Crystal record: CoAgSi4 (R-3m)

The starting structure is that of NiSi2 (Fm-3m), with Ni replaced by equal parts of Co and Ag in one ordered arrangement.

Method
Structure relaxed by PBEsol in the program Quantum ESPRESSO. Relaxed separately: the machine-learned potential SevenNet-0.

Computing times, on virtual CPUs of a shared server
Method | k-points | One run
PBEsol (Quantum ESPRESSO) | 11×11×11 | 1.9 min on 8 CPUs
SevenNet-0 | n/a | under 1 s on 1 CPU
One run is the wall time to compute the 6-atom cell from scratch, at fixed geometry with those k-points, plus any analysis of its bands, orbitals and charges, which differs between methods.

The density of states is a broadened average over interpolated bands, and can be 20% or more from the value at the Fermi level itself. The properties listed below are for a state with no moment on Co.

Structure
The crystal is trigonal (R-3m). Its primitive cell in extended XYZ format, in Å:
6
Lattice="1.8966 3.2851 0 -1.8966 3.2851 0 0 -2.19 7.2584" pbc="T T T"
Si 0 2.19 1.387
Si 0 0 2.805
Si 0 4.38 4.453
Si 0 2.19 5.871
Co 0 2.19 3.629
Ag 0 0 0

Properties
Property | PBEsol | SevenNet-0
Formation energy (eV/atom) | −0.065 | −0.082
Volume per atom (Å³) | 15.07 | 15.42
Density of states at E_F (states/eV per atom) | 0.46 | n/a

It has no band gap in PBEsol, and the states at the Fermi level are mainly Si p and Co d.

Stability
At 0 K, SevenNet-0 finds almost no stiffness against one strain.